Relaxed structures: Y4Ga2O

Films of Y4Ga2O with (100) faces were cut to different thicknesses. Each has the bulk's composition, and bare surfaces. Indices refer to the conventional cell of the ordered crystal (I4/mmm). The in-plane lattice was held at the bulk's, and all atoms relaxed.

Y4Ga2O (I4/mmm), relaxed in r2SCAN+D3(BJ):
{"group": "I4/mmm", "cell": {"a": 4.514, "c": 15.627}, "sites": [["Ga", "4e", 0, 0, 0.3644], ["O", "2a", 0, 0, 0], ["Y", "4c", 0, 0.5, 0], ["Y", "4e", 0, 0, 0.175]]}

The (100) surface of Y4Ga2O (I4/mmm), 4.5 Å film, relaxed in r2SCAN (doubtful: the cells may differ in a second way, such as a distortion that only some of them made, so their differences needn't come from the stated change):
14
Lattice="15.716 0 0 0 4.5325 0 0 0 15.248" pbc="T T F"
Y 7.858 0 6.121
O 7.858 2.266 6.287
Y 0 0 6.64
Y 5.007 2.266 6.628
Y 10.709 2.266 6.628
Ga 2.052 2.266 7.064
Ga 13.664 2.266 7.064
Ga 5.806 0 8.184
Ga 9.91 0 8.184
Y 2.851 0 8.62
Y 12.865 0 8.62
Y 7.858 2.266 8.607
O 0 0 8.96
Y 0 2.266 9.127

The (100) surface of Y4Ga2O (I4/mmm), 4.5 Å film, relaxed in PBEsol (doubtful: the cells may differ in a second way, such as a distortion that only some of them made, so their differences needn't come from the stated change):
14
Lattice="15.459 0 0 0 4.4958 0 0 0 15.248" pbc="T T F"
Y 7.729 0 6.322
Y 0 0 6.448
O 7.729 2.248 6.441
Y 5.026 2.248 6.727
Y 10.433 2.248 6.727
Ga 2.036 2.248 6.886
Ga 13.423 2.248 6.886
Ga 5.694 0 8.362
Ga 9.765 0 8.362
Y 2.703 0 8.521
Y 12.756 0 8.521
O 0 0 8.807
Y 7.729 2.248 8.8
Y 0 2.248 8.926

The (100) surface of Y4Ga2O (I4/mmm), 4.5 Å film, relaxed in r2SCAN+D3(BJ) (doubtful: the cells may differ in a second way, such as a distortion that only some of them made, so their differences needn't come from the stated change):
14
Lattice="15.628 0 0 0 4.5142 0 0 0 15.248" pbc="T T F"
Y 7.814 0 6.121
O 7.814 2.257 6.289
Y 0 0 6.624
Y 4.984 2.257 6.621
Y 10.644 2.257 6.621
Ga 2.04 2.257 7.056
Ga 13.588 2.257 7.056
Ga 5.774 0 8.192
Ga 9.854 0 8.192
Y 2.83 0 8.627
Y 12.798 0 8.627
Y 7.814 2.257 8.624
O 0 0 8.959
Y 0 2.257 9.127

The (100) surface of Y4Ga2O (I4/mmm), 6.7 Å film, relaxed in r2SCAN:
21
Lattice="15.716 0 0 0 4.5325 0 0 0 17.4959" pbc="T T F"
Y 7.858 0 6.264
Y 0 0 6.361
O 7.858 2.266 6.481
Ga 2.113 2.266 6.743
Ga 13.603 2.266 6.743
Y 5.013 2.266 6.912
Y 10.703 2.266 6.912
O 0 0 8.748
Y 2.568 0 8.748
Ga 5.824 0 8.748
Ga 9.892 0 8.748
Y 13.148 0 8.748
Y 0 2.266 8.748
Y 7.858 2.266 8.748
Y 5.013 2.266 10.584
Y 10.703 2.266 10.584
Ga 2.113 2.266 10.753
Ga 13.603 2.266 10.753
O 7.858 2.266 11.015
Y 0 0 11.135
Y 7.858 0 11.232

The (100) surface of Y4Ga2O (I4/mmm), 6.7 Å film, relaxed in PBEsol:
21
Lattice="15.459 0 0 0 4.4958 0 0 0 17.4959" pbc="T T F"
Y 7.729 0 6.286
Y 0 0 6.377
O 7.729 2.248 6.482
Ga 2.044 2.248 6.725
Ga 13.415 2.248 6.725
Y 4.923 2.248 6.959
Y 10.536 2.248 6.959
O 0 0 8.748
Y 2.539 0 8.748
Ga 5.743 0 8.748
Ga 9.716 0 8.748
Y 12.92 0 8.748
Y 0 2.248 8.748
Y 7.729 2.248 8.748
Y 4.923 2.248 10.537
Y 10.536 2.248 10.537
Ga 2.044 2.248 10.771
Ga 13.415 2.248 10.771
O 7.729 2.248 11.014
Y 0 0 11.119
Y 7.729 0 11.21

The (100) surface of Y4Ga2O (I4/mmm), 6.7 Å film, relaxed in r2SCAN+D3(BJ):
21
Lattice="15.628 0 0 0 4.5142 0 0 0 17.4959" pbc="T T F"
Y 0 0 6.349
Y 7.814 0 6.259
O 7.814 2.257 6.479
Ga 2.096 2.257 6.732
Ga 13.532 2.257 6.732
Y 4.985 2.257 6.902
Y 10.642 2.257 6.902
O 0 0 8.748
Y 2.553 0 8.748
Ga 5.786 0 8.748
Ga 9.842 0 8.748
Y 13.075 0 8.748
Y 0 2.257 8.748
Y 7.814 2.257 8.748
Y 4.985 2.257 10.594
Y 10.642 2.257 10.594
Ga 2.096 2.257 10.764
Ga 13.532 2.257 10.764
O 7.814 2.257 11.017
Y 0 0 11.147
Y 7.814 0 11.237

The (100) surface of Y4Ga2O (I4/mmm), 9.0 Å film, relaxed in r2SCAN (doubtful: the cells may differ in a second way, such as a distortion that only some of them made, so their differences needn't come from the stated change):
28
Lattice="15.716 0 0 0 4.5325 0 0 0 19.7439" pbc="T T F"
Y 7.858 0 6.018
O 7.858 2.266 6.169
Y 0 0 6.614
Y 4.881 2.266 6.742
Y 10.835 2.266 6.742
Ga 2.06 2.266 7.037
Ga 13.656 2.266 7.037
Ga 5.76 0 8.416
Ga 9.956 0 8.416
Y 7.858 2.266 8.431
O 0 0 9.033
Y 2.657 0 8.996
Y 13.059 0 8.996
Y 0 2.266 9
Y 7.858 0 10.744
Y 5.201 2.266 10.748
O 7.858 2.266 10.711
Y 10.515 2.266 10.748
Y 0 0 11.313
Ga 2.098 2.266 11.328
Ga 13.618 2.266 11.328
Ga 5.798 0 12.707
Ga 9.918 0 12.707
Y 2.977 0 13.002
Y 12.739 0 13.002
Y 7.858 2.266 13.13
O 0 0 13.574
Y 0 2.266 13.726

The (100) surface of Y4Ga2O (I4/mmm), 9.0 Å film, relaxed in PBEsol (doubtful: the cells may differ in a second way, such as a distortion that only some of them made, so their differences needn't come from the stated change):
28
Lattice="15.459 0 0 0 4.4958 0 0 0 19.7439" pbc="T T F"
Y 7.729 0 6.134
O 7.729 2.248 6.246
Y 0 0 6.579
Y 4.871 2.248 6.809
Y 10.588 2.248 6.809
Ga 2.038 2.248 6.974
Ga 13.421 2.248 6.974
Ga 5.676 0 8.512
Ga 9.783 0 8.512
Y 7.729 2.248 8.535
O 0 0 8.938
Y 0 2.248 8.931
Y 2.622 0 8.962
Y 12.837 0 8.962
Y 7.729 0 10.813
Y 5.108 2.248 10.781
O 7.729 2.248 10.806
Y 10.351 2.248 10.781
Y 0 0 11.209
Ga 2.054 2.248 11.232
Ga 13.405 2.248 11.232
Ga 5.691 0 12.77
Ga 9.768 0 12.77
Y 2.858 0 12.935
Y 12.6 0 12.935
Y 7.729 2.248 13.165
O 0 0 13.498
Y 0 2.248 13.61

The (100) surface of Y4Ga2O (I4/mmm), 9.0 Å film, relaxed in r2SCAN+D3(BJ) (doubtful: the cells may differ in a second way, such as a distortion that only some of them made, so their differences needn't come from the stated change):
28
Lattice="15.628 0 0 0 4.5142 0 0 0 19.7439" pbc="T T F"
Y 7.814 0 6.016
O 7.814 2.257 6.182
Y 0 0 6.599
Y 4.864 2.257 6.737
Y 10.764 2.257 6.737
Ga 2.049 2.257 7.026
Ga 13.579 2.257 7.026
Ga 5.726 0 8.431
Ga 9.902 0 8.431
Y 7.814 2.257 8.444
O 0 0 9.022
Y 2.646 0 8.991
Y 12.982 0 8.991
Y 0 2.257 8.993
O 7.814 2.257 10.722
Y 7.814 0 10.751
Y 5.168 2.257 10.753
Y 10.46 2.257 10.753
Y 0 0 11.3
Ga 2.088 2.257 11.313
Ga 13.54 2.257 11.313
Ga 5.765 0 12.718
Ga 9.863 0 12.718
Y 2.95 0 13.007
Y 12.678 0 13.007
Y 7.814 2.257 13.145
O 0 0 13.562
Y 0 2.257 13.728

The (100) surface of Y4Ga2O (I4/mmm), 11.2 Å film, relaxed in r2SCAN:
35
Lattice="15.716 0 0 0 4.5325 0 0 0 21.9919" pbc="T T F"
Y 7.858 0 6.172
Y 0 0 6.319
O 7.858 2.266 6.42
Ga 2.104 2.266 6.739
Ga 13.612 2.266 6.739
Y 4.991 2.266 6.885
Y 10.725 2.266 6.885
O 0 0 8.705
Ga 5.759 0 8.738
Ga 9.957 0 8.738
Y 0 2.266 8.682
Y 7.858 2.266 8.675
Y 2.642 0 8.772
Y 13.074 0 8.772
Y 0 0 10.996
Y 7.858 0 10.996
Ga 2.13 2.266 10.996
Y 5.13 2.266 10.996
O 7.858 2.266 10.996
Y 10.586 2.266 10.996
Ga 13.586 2.266 10.996
Y 2.642 0 13.22
Y 13.074 0 13.22
O 0 0 13.287
Ga 5.759 0 13.254
Ga 9.957 0 13.254
Y 0 2.266 13.31
Y 7.858 2.266 13.317
Y 4.991 2.266 15.107
Y 10.725 2.266 15.107
Ga 2.104 2.266 15.253
Ga 13.612 2.266 15.253
O 7.858 2.266 15.571
Y 0 0 15.672
Y 7.858 0 15.82

The (100) surface of Y4Ga2O (I4/mmm), 11.2 Å film, relaxed in PBEsol:
35
Lattice="15.459 0 0 0 4.4958 0 0 0 21.9919" pbc="T T F"
Y 7.729 0 6.312
Y 0 0 6.374
O 7.729 2.248 6.425
Ga 2.067 2.248 6.76
Ga 13.392 2.248 6.76
Y 4.93 2.248 6.949
Y 10.529 2.248 6.949
O 0 0 8.707
Y 0 2.248 8.71
Y 7.729 2.248 8.723
Y 2.605 0 8.798
Ga 5.67 0 8.76
Ga 9.789 0 8.76
Y 12.854 0 8.798
Y 0 0 10.996
Y 7.729 0 10.996
Ga 2.081 2.248 10.996
Y 5.045 2.248 10.996
O 7.729 2.248 10.996
Y 10.414 2.248 10.996
Ga 13.378 2.248 10.996
Y 2.605 0 13.194
Ga 5.67 0 13.232
Ga 9.789 0 13.232
Y 12.854 0 13.194
O 0 0 13.285
Y 0 2.248 13.282
Y 7.729 2.248 13.269
Y 4.93 2.248 15.043
Y 10.529 2.248 15.043
Ga 2.067 2.248 15.232
Ga 13.392 2.248 15.232
Y 0 0 15.618
O 7.729 2.248 15.567
Y 7.729 0 15.679

The (100) surface of Y4Ga2O (I4/mmm), 11.2 Å film, relaxed in r2SCAN+D3(BJ):
35
Lattice="15.628 0 0 0 4.5142 0 0 0 21.9919" pbc="T T F"
Y 7.814 0 6.168
Y 0 0 6.322
O 7.814 2.257 6.424
Ga 2.092 2.257 6.743
Ga 13.536 2.257 6.743
Y 4.967 2.257 6.885
Y 10.661 2.257 6.885
O 0 0 8.708
Ga 5.725 0 8.746
Ga 9.903 0 8.746
Y 0 2.257 8.691
Y 7.814 2.257 8.68
Y 2.633 0 8.782
Y 12.995 0 8.782
Y 0 0 10.996
Y 7.814 0 10.996
Ga 2.117 2.257 10.996
Y 5.102 2.257 10.996
O 7.814 2.257 10.996
Y 10.526 2.257 10.996
Ga 13.51 2.257 10.996
Y 2.633 0 13.21
Ga 5.725 0 13.246
Ga 9.903 0 13.246
Y 12.995 0 13.21
O 0 0 13.284
Y 0 2.257 13.301
Y 7.814 2.257 13.312
Y 4.967 2.257 15.107
Y 10.661 2.257 15.107
Ga 2.092 2.257 15.249
Ga 13.536 2.257 15.249
O 7.814 2.257 15.568
Y 0 0 15.67
Y 7.814 0 15.824
